Relaxed structures: V3Ir

The amount of Ni in V3Ir was varied, by putting it in place of one Ir atom in cells of 32 and 16 atoms. In each cell the atoms and the lattice relaxed.

Ni substituting for Ir in V3Ir (Pm-3n), 12.5% Ni, relaxed in r2SCAN (VASP):
{"group": "Im-3", "cell": {"a": 9.498}, "sites": [["Ir", "6b", 0, 0, 0.5], ["Ir", "8c", 0.25, 0.25, 0.25], ["Ni", "2a", 0, 0, 0], ["V", "24g", 0, 0.1243, 0.2484], ["V", "24g", 0, 0.375, 0.25]]}

Ni substituting for Ir in V3Ir (Pm-3n), 12.5% Ni, relaxed in PBEsol (VASP):
{"group": "Im-3", "cell": {"a": 9.435}, "sites": [["Ir", "6b", 0, 0, 0.5], ["Ir", "8c", 0.25, 0.25, 0.25], ["Ni", "2a", 0, 0, 0], ["V", "24g", 0, 0.1241, 0.2482], ["V", "24g", 0, 0.3751, 0.2501]]}

Ni substituting for Ir in V3Ir (Pm-3n), 25% Ni, relaxed in r2SCAN (VASP):
{"group": "Fm-3", "cell": {"a": 9.47}, "sites": [["Ir", "4b", 0, 0, 0.5], ["Ir", "8c", 0.25, 0.25, 0.25], ["Ni", "4a", 0, 0, 0], ["V", "48h", 0, 0.1242, 0.2486]]}

Ni substituting for Ir in V3Ir (Pm-3n), 25% Ni, relaxed in PBEsol (VASP):
{"group": "Fm-3", "cell": {"a": 9.407}, "sites": [["Ir", "4b", 0, 0, 0.5], ["Ir", "8c", 0.25, 0.25, 0.25], ["Ni", "4a", 0, 0, 0], ["V", "48h", 0, 0.124, 0.2485]]}
